Relaxed structures: NaAgO

The crystal structure of NaAgO was changed from I4/mmm to F-43m or I-4m2. The composition was held, and the atoms and the lattice relaxed within each structure's symmetry.

NaAgO (I4/mmm), started as I4/mmm, relaxed in PBEsol (VASP):
{"group": "I4/mmm", "cell": {"a": 9.36, "c": 4.638}, "sites": [["Ag", "8h", 0.1575, 0.1575, 0.5], ["Na", "8i", 0, 0.3371, 0], ["O", "8j", 0, 0.3087, 0.5]]}

NaAgO (I4/mmm), started as I4/mmm, relaxed in LDA (CP2K):
{"group": "I4/mmm", "cell": {"a": 9.206, "c": 4.521}, "sites": [["Ag", "8h", 0.1606, 0.1606, 0.5], ["Na", "8i", 0, 0.3367, 0], ["O", "8j", 0, 0.312, 0.5]]}

NaAgO (F-43m), unstable to distortion according to a learned potential, relaxed in PBEsol (VASP):
{"group": "F-43m", "cell": {"a": 5.585}, "sites": [["Ag", "4a", 0, 0, 0], ["Na", "4b", 0, 0, 0.5], ["O", "4d", 0.25, 0.25, 0.75]]}

NaAgO (F-43m), unstable to distortion according to a learned potential, relaxed in LDA (CP2K):
{"group": "F-43m", "cell": {"a": 5.503}, "sites": [["Ag", "4a", 0, 0, 0], ["Na", "4b", 0, 0, 0.5], ["O", "4d", 0.25, 0.25, 0.75]]}
